Relaxed structures: Ca2ZrPd9

One point defect at a time was put into Ca2ZrPd9: Pd vacancy (site 2 of 4); Pd vacancy (site 3 of 4); Zr interstitial. The perfect cell has 24 atoms. Its lattice was held, and the atoms relaxed.

A neutral Pd vacancy (site 2 of 4) in Ca2ZrPd9 (P4/mmm), 24-atom cell, relaxed in r2SCAN:
{"group": "Fmmm", "cell": {"a": 8.115, "b": 8.115, "c": 24.402}, "sites": [["Ca", "16n", 0.2321, 0, 0.4189], ["Pd", "4a", 0, 0, 0], ["Pd", "8c", 0, 0.25, 0.25], ["Pd", "8e", 0.25, 0.25, 0], ["Pd", "8i", 0, 0, 0.1717], ["Pd", "8i", 0, 0, 0.3285], ["Pd", "16j", 0.25, 0.25, 0.1709], ["Pd", "16m", 0, 0.2345, 0.0858], ["Zr", "8d", 0.25, 0, 0.25]]}

A neutral Pd vacancy (site 2 of 4) in Ca2ZrPd9 (P4/mmm), 24-atom cell, relaxed in PBEsol:
{"group": "Fmmm", "cell": {"a": 8.04, "b": 8.04, "c": 24.177}, "sites": [["Ca", "16n", 0.2305, 0, 0.4192], ["Pd", "4a", 0, 0, 0], ["Pd", "8c", 0, 0.25, 0.25], ["Pd", "8e", 0.25, 0.25, 0], ["Pd", "8i", 0, 0, 0.1713], ["Pd", "8i", 0, 0, 0.3289], ["Pd", "16j", 0.25, 0.25, 0.1704], ["Pd", "16m", 0, 0.2329, 0.0857], ["Zr", "8d", 0.25, 0, 0.25]]}

A neutral Pd vacancy (site 3 of 4) in Ca2ZrPd9 (P4/mmm), 24-atom cell, relaxed in r2SCAN (doubtful: the cell, or its vacuum, may be too small for this result):
{"group": "I4mm", "cell": {"a": 5.738, "c": 24.402}, "sites": [["Ca", "4b", 0, 0.5, 0.1653], ["Ca", "4b", 0, 0.5, 0.3341], ["Pd", "2a", 0, 0, 0.0012], ["Pd", "2a", 0, 0, 0.165], ["Pd", "2a", 0, 0, 0.4986], ["Pd", "2a", 0, 0, 0.6645], ["Pd", "2a", 0, 0, 0.8348], ["Pd", "8c", 0.2478, 0.2478, 0.9222], ["Pd", "8c", 0.2491, 0.2491, 0.5784], ["Pd", "8c", 0.2494, 0.2494, 0.2494], ["Zr", "4b", 0, 0.5, 0.0007]]}

A neutral Pd vacancy (site 3 of 4) in Ca2ZrPd9 (P4/mmm), 24-atom cell, relaxed in PBEsol (doubtful: the cell, or its vacuum, may be too small for this result):
{"group": "I4mm", "cell": {"a": 5.685, "c": 24.177}, "sites": [["Ca", "4b", 0, 0.5, 0.1651], ["Ca", "4b", 0, 0.5, 0.3341], ["Pd", "2a", 0, 0, 0.0014], ["Pd", "2a", 0, 0, 0.165], ["Pd", "2a", 0, 0, 0.4987], ["Pd", "2a", 0, 0, 0.6648], ["Pd", "2a", 0, 0, 0.8346], ["Pd", "8c", 0.2477, 0.2477, 0.922], ["Pd", "8c", 0.249, 0.249, 0.5788], ["Pd", "8c", 0.2493, 0.2493, 0.2492], ["Zr", "4b", 0, 0.5, 0.0007]]}

A neutral Zr interstitial in Ca2ZrPd9 (P4/mmm), 24-atom cell, relaxed in r2SCAN:
{"group": "I4mm", "cell": {"a": 5.738, "c": 24.402}, "sites": [["Ca", "4b", 0, 0.5, 0.1638], ["Ca", "4b", 0, 0.5, 0.326], ["Pd", "2a", 0, 0, 0.0021], ["Pd", "2a", 0, 0, 0.1578], ["Pd", "2a", 0, 0, 0.3354], ["Pd", "2a", 0, 0, 0.5102], ["Pd", "2a", 0, 0, 0.6648], ["Pd", "2a", 0, 0, 0.7908], ["Pd", "8c", 0.2239, 0.2239, 0.4259], ["Pd", "8c", 0.2282, 0.2282, 0.2422], ["Pd", "8c", 0.2482, 0.2482, 0.0807], ["Zr", "2a", 0, 0, 0.8871], ["Zr", "4b", 0, 0.5, 0.0062]]}

A neutral Zr interstitial in Ca2ZrPd9 (P4/mmm), 24-atom cell, relaxed in PBEsol:
{"group": "I4mm", "cell": {"a": 5.685, "c": 24.177}, "sites": [["Ca", "4b", 0, 0.5, 0.1636], ["Ca", "4b", 0, 0.5, 0.3265], ["Pd", "2a", 0, 0, 0.002], ["Pd", "2a", 0, 0, 0.1579], ["Pd", "2a", 0, 0, 0.3354], ["Pd", "2a", 0, 0, 0.51], ["Pd", "2a", 0, 0, 0.6652], ["Pd", "2a", 0, 0, 0.79], ["Pd", "8c", 0.2245, 0.2245, 0.426], ["Pd", "8c", 0.2278, 0.2278, 0.2421], ["Pd", "8c", 0.2484, 0.2484, 0.0809], ["Zr", "2a", 0, 0, 0.8861], ["Zr", "4b", 0, 0.5, 0.0063]]}
